Relaxed structures: CaLaAgSi3

One point defect at a time was put into CaLaAgSi3: La vacancy; Si interstitial. The perfect cell has 24 atoms. Its lattice was held, and the atoms relaxed.

CaLaAgSi3 (Fmmm), relaxed in r2SCAN (our DFT code):
{"group": "Fmmm", "cell": {"a": 8.335, "b": 8.776, "c": 14.488}, "sites": [["Ag", "8i", 0, 0, 0.3302], ["Ca", "8f", 0.25, 0.25, 0.25], ["La", "8h", 0, 0.2443, 0], ["Si", "8i", 0, 0, 0.1619], ["Si", "16n", 0.2463, 0, 0.0815]]}

CaLaAgSi3 (Fmmm), relaxed in PBEsol (our DFT code):
{"group": "Fmmm", "cell": {"a": 8.276, "b": 8.595, "c": 14.415}, "sites": [["Ag", "8i", 0, 0, 0.3299], ["Ca", "8f", 0.25, 0.25, 0.25], ["La", "8h", 0, 0.2446, 0], ["Si", "8i", 0, 0, 0.1619], ["Si", "16n", 0.2472, 0, 0.0816]]}

CaLaAgSi3 (Fmmm), relaxed in N12 (VASP):
{"group": "Fmmm", "cell": {"a": 8.229, "b": 8.394, "c": 14.357}, "sites": [["Ag", "8i", 0, 0, 0.3289], ["Ca", "8f", 0.25, 0.25, 0.25], ["La", "8h", 0, 0.2466, 0], ["Si", "8i", 0, 0, 0.1603], ["Si", "16n", 0.2453, 0, 0.081]]}

CaLaAgSi3 (Fmmm), relaxed in r2SCAN+SOC (our DFT code):
{"group": "Fmmm", "cell": {"a": 8.334, "b": 8.777, "c": 14.482}, "sites": [["Ag", "8i", 0, 0, 0.3302], ["Ca", "8f", 0.25, 0.25, 0.25], ["La", "8h", 0, 0.2443, 0], ["Si", "8i", 0, 0, 0.1619], ["Si", "16n", 0.2463, 0, 0.0815]]}

CaLaAgSi3 (Fmmm), relaxed in LDA (CP2K):
{"group": "Fmmm", "cell": {"a": 8.217, "b": 8.565, "c": 14.3}, "sites": [["Ag", "8i", 0, 0, 0.3301], ["Ca", "8f", 0.25, 0.25, 0.25], ["La", "8h", 0, 0.2455, 0], ["Si", "8i", 0, 0, 0.1621], ["Si", "16n", 0.2466, 0, 0.0817]]}

A neutral La vacancy in CaLaAgSi3 (Fmmm), 24-atom cell, relaxed in r2SCAN (our DFT code):
{"group": "Amm2", "cell": {"a": 8.335, "b": 14.488, "c": 8.776}, "sites": [["Ag", "4d", 0, 0.1692, 0.5018], ["Ag", "4e", 0.5, 0.1677, 0.0029], ["Ca", "8f", 0.2537, 0.2494, 0.2513], ["La", "2a", 0, 0, 0.2422], ["La", "2a", 0, 0, 0.7534], ["La", "2b", 0.5, 0, 0.745], ["Si", "4d", 0, 0.1612, 0.994], ["Si", "4e", 0.5, 0.1617, 0.5078], ["Si", "8f", 0.2445, 0.081, 0.0008], ["Si", "8f", 0.2561, 0.0812, 0.4956]]}

A neutral La vacancy in CaLaAgSi3 (Fmmm), 24-atom cell, relaxed in PBEsol (our DFT code):
{"group": "Amm2", "cell": {"a": 8.276, "b": 14.415, "c": 8.595}, "sites": [["Ag", "4d", 0, 0.1696, 0.5015], ["Ag", "4e", 0.5, 0.1681, 0.0037], ["Ca", "8f", 0.2525, 0.2495, 0.7513], ["La", "2a", 0, 0, 0.2429], ["La", "2a", 0, 0, 0.7532], ["La", "2b", 0.5, 0, 0.7453], ["Si", "4d", 0, 0.1612, 0.9946], ["Si", "4e", 0.5, 0.162, 0.5061], ["Si", "8f", 0.2459, 0.0811, 0.0013], ["Si", "8f", 0.2551, 0.0813, 0.4952]]}

A neutral La vacancy in CaLaAgSi3 (Fmmm), 24-atom cell, relaxed in N12 (VASP):
{"group": "Amm2", "cell": {"a": 8.229, "b": 14.357, "c": 8.394}, "sites": [["Ag", "4d", 0, 0.1706, 0.499], ["Ag", "4e", 0.5, 0.1676, 0.0099], ["Ca", "8f", 0.252, 0.2461, 0.7516], ["La", "2a", 0, 0, 0.2455], ["La", "2a", 0, 0, 0.75], ["La", "2b", 0.5, 0, 0.7476], ["Si", "4d", 0, 0.1593, 0.9966], ["Si", "4e", 0.5, 0.1606, 0.5011], ["Si", "8f", 0.2437, 0.0803, 0.0007], ["Si", "8f", 0.2579, 0.0804, 0.4946]]}

A neutral La vacancy in CaLaAgSi3 (Fmmm), 24-atom cell, relaxed in r2SCAN+SOC (our DFT code):
{"group": "Amm2", "cell": {"a": 8.334, "b": 14.482, "c": 8.777}, "sites": [["Ag", "4d", 0, 0.1692, 0.5017], ["Ag", "4e", 0.5, 0.1678, 0.0029], ["Ca", "8f", 0.2537, 0.2494, 0.2513], ["La", "2a", 0, 0, 0.2422], ["La", "2a", 0, 0, 0.7534], ["La", "2b", 0.5, 0, 0.7449], ["Si", "4d", 0, 0.1612, 0.994], ["Si", "4e", 0.5, 0.1618, 0.5074], ["Si", "8f", 0.2446, 0.081, 0.0009], ["Si", "8f", 0.256, 0.0812, 0.4958]]}

A neutral La vacancy in CaLaAgSi3 (Fmmm), 24-atom cell, relaxed in LDA (CP2K):
{"group": "Amm2", "cell": {"a": 8.217, "b": 14.3, "c": 8.565}, "sites": [["Ag", "4d", 0, 0.1694, 0.5019], ["Ag", "4e", 0.5, 0.1685, 0.0034], ["Ca", "8f", 0.2519, 0.2495, 0.751], ["La", "2a", 0, 0, 0.244], ["La", "2a", 0, 0, 0.7524], ["La", "2b", 0.5, 0, 0.7471], ["Si", "4d", 0, 0.1612, 0.9938], ["Si", "4e", 0.5, 0.1619, 0.5059], ["Si", "8f", 0.2459, 0.0812, 0.0029], ["Si", "8f", 0.2561, 0.0812, 0.4938]]}

A neutral Si interstitial in CaLaAgSi3 (Fmmm), 24-atom cell, relaxed in r2SCAN (our DFT code):
25
Lattice="-8.3354 0 0 0 -4.3882 -7.244 0 -4.3882 7.244" pbc="T T T"
Si -6.293 -4.445 -6.131
Si -2.026 -4.445 -6.131
Si -8.327 -4.445 -4.936
Ag -4.16 -4.445 -4.85
Ca -6.4 -6.532 -3.555
Ca -1.919 -6.532 -3.555
Ca -6.4 -2.358 -3.555
Ca -1.919 -2.358 -3.555
Ag -8.327 -4.445 -2.419
Si -4.16 -4.445 -2.39
Si -6.17 -4.445 -1.14
Si -2.149 -4.445 -1.14
La -4.16 -6.717 -0.267
La -4.16 -2.173 -0.267
La -8.327 -6.708 -0.049
La -8.327 -2.182 -0.049
Si -6.058 -4.445 1.26
Si -2.261 -4.445 1.26
Si -4.16 -5.634 2.35
Ag -8.327 -4.445 2.361
Si -4.16 -3.256 2.35
Ag -4.16 -4.445 4.583
Si -8.327 -4.445 4.834
Si -6.3 -4.445 5.992
Si -2.019 -4.445 5.992

A neutral Si interstitial in CaLaAgSi3 (Fmmm), 24-atom cell, relaxed in PBEsol (our DFT code):
25
Lattice="-8.2762 0 0 0 -4.2974 -7.2077 0 -4.2974 7.2077" pbc="T T T"
Si -6.238 -4.353 -6.101
Si -2.022 -4.353 -6.101
Si -8.268 -4.353 -4.911
Ag -4.13 -4.353 -4.829
Ca -6.364 -6.405 -3.532
Ca -1.896 -6.405 -3.532
Ca -6.364 -2.301 -3.532
Ca -1.896 -2.301 -3.532
Ag -8.268 -4.353 -2.413
Si -4.13 -4.353 -2.396
Si -6.135 -4.353 -1.144
Si -2.125 -4.353 -1.144
La -4.13 -6.568 -0.261
La -4.13 -2.138 -0.261
La -8.268 -6.561 -0.047
La -8.268 -2.145 -0.047
Si -6.019 -4.353 1.256
Si -2.242 -4.353 1.256
Ag -8.268 -4.353 2.349
Si -4.13 -5.563 2.354
Si -4.13 -3.143 2.354
Ag -4.13 -4.353 4.551
Si -8.268 -4.353 4.807
Si -6.243 -4.353 5.957
Si -2.018 -4.353 5.957

A neutral Si interstitial in CaLaAgSi3 (Fmmm), 24-atom cell, relaxed in N12 (VASP):
25
Lattice="-8.2289 0 0 0 -4.1972 -7.1784 0 -4.1972 7.1784" pbc="T T T"
Si -6.214 -4.252 -6.085
Si -1.999 -4.252 -6.085
Si -8.221 -4.252 -4.913
Ag -4.107 -4.252 -4.808
Ca -6.316 -6.256 -3.51
Ca -1.897 -6.256 -3.51
Ca -6.316 -2.247 -3.51
Ca -1.897 -2.247 -3.51
Ag -8.221 -4.252 -2.414
Si -4.107 -4.252 -2.379
Si -6.081 -4.252 -1.129
Si -2.132 -4.252 -1.129
La -4.107 -6.427 -0.261
La -4.107 -2.076 -0.261
La -8.221 -6.38 -0.043
La -8.221 -2.123 -0.043
Si -5.953 -4.252 1.246
Si -2.261 -4.252 1.246
Si -4.107 -5.476 2.33
Si -4.107 -3.027 2.33
Ag -8.221 -4.252 2.355
Ag -4.107 -4.252 4.512
Si -8.221 -4.252 4.809
Si -6.222 -4.252 5.937
Si -1.991 -4.252 5.937

A neutral Si interstitial in CaLaAgSi3 (Fmmm), 24-atom cell, relaxed in r2SCAN+SOC (our DFT code):
25
Lattice="-8.3339 0 0 0 -4.3884 -7.2412 0 -4.3884 7.2412" pbc="T T T"
Si -6.292 -4.445 -6.128
Si -2.026 -4.445 -6.128
Si -8.326 -4.445 -4.933
Ag -4.159 -4.445 -4.849
Ca -6.399 -6.533 -3.554
Ca -1.919 -6.533 -3.554
Ca -6.399 -2.358 -3.554
Ca -1.919 -2.358 -3.554
Ag -8.326 -4.445 -2.418
Si -4.159 -4.445 -2.39
Si -6.17 -4.445 -1.14
Si -2.148 -4.445 -1.14
La -4.159 -6.716 -0.267
La -4.159 -2.174 -0.267
La -8.326 -6.708 -0.049
La -8.326 -2.183 -0.049
Si -6.058 -4.445 1.26
Si -2.26 -4.445 1.26
Si -4.159 -5.633 2.35
Ag -8.326 -4.445 2.359
Si -4.159 -3.257 2.35
Ag -4.159 -4.445 4.582
Si -8.326 -4.445 4.831
Si -6.299 -4.445 5.99
Si -2.019 -4.445 5.99

A neutral Si interstitial in CaLaAgSi3 (Fmmm), 24-atom cell, relaxed in LDA (CP2K):
25
Lattice="-8.2167 0 0 0 -4.2825 -7.1498 0 -4.2825 7.1498" pbc="T T T"
Si -6.198 -4.338 -6.05
Si -2.003 -4.338 -6.05
Si -8.209 -4.338 -4.869
Ag -4.1 -4.338 -4.795
Ca -6.323 -6.383 -3.507
Ca -1.878 -6.383 -3.507
Ca -6.323 -2.293 -3.507
Ca -1.878 -2.293 -3.507
Ag -8.209 -4.338 -2.393
Si -4.1 -4.338 -2.383
Si -6.085 -4.338 -1.138
Si -2.116 -4.338 -1.138
La -4.1 -6.551 -0.26
La -4.1 -2.125 -0.26
La -8.209 -6.53 -0.042
La -8.209 -2.146 -0.042
Si -5.972 -4.338 1.248
Si -2.229 -4.338 1.248
Si -4.1 -5.539 2.345
Ag -8.209 -4.338 2.327
Si -4.1 -3.137 2.345
Ag -4.1 -4.338 4.528
Si -8.209 -4.338 4.76
Si -6.207 -4.338 5.905
Si -1.994 -4.338 5.905
